Computed properties of BiVSe4 (Cmmm)

This crystal was derived from BiNbSe4 (Cmmm; itself made from VO2 by substitution) by replacing Nb by V.

Method
PBEsol: plane-wave DFT, gave the structure
MACE-MPA-0: machine-learned potential, relaxed for itself

Computing times, on virtual CPUs of a shared Intel Xeon (Granite Rapids) server
Method | k-points | One run
PBEsol | 6×6×10 | 2.8 min on 2 CPUs
MACE-MPA-0 | n/a | under 1 s on 1 CPU
One run is the wall time to compute the 6-atom cell from scratch, at fixed geometry with those k-points, plus any analysis of its bands, orbitals and charges, which differs between methods.

A machine-learned potential finds that this structure, once disturbed, distorts and gains at least 100 meV per atom. The density of states is a broadened average over interpolated bands, and can be 20% or more from the value at the Fermi level itself. Bulk BiVSe4 was computed with parallel spins. At its relaxed geometry under PBEsol, the lower of two antiparallel starts ends about 20 meV per magnetic atom higher, and no other order was tried.

Structure
data_BiVSe4
_symmetry_space_group_name_H-M 'Cmmm'
_symmetry_Int_Tables_number 65
_cell_length_a 8.736
_cell_length_b 8.848
_cell_length_c 4.002
_cell_angle_alpha 90
_cell_angle_beta 90
_cell_angle_gamma 90
loop_
_atom_site_label
_atom_site_fract_x
_atom_site_fract_y
_atom_site_fract_z
Se1 0 0.2734 0
Se2 0.1701 0 0.5
V1 0 0 0
Bi1 0 0.5 0.5

Stability
At 0 K, MACE-MPA-0 finds it unstable, with imaginary vibration at the zone centre (down to 40i cm⁻¹).

Properties
Method | Formation energy (eV/atom) | Spin moment per atom (μB) | Volume per atom (Å³) | Density of states at E_F (states/eV per atom)
PBEsol | −0.210 | 0.11 | 25.78 | 0.74
MACE-MPA-0 | −0.279 | n/a | 26.95 | n/a

It has no band gap in PBEsol, and the states at the Fermi level are mainly Se p and V d.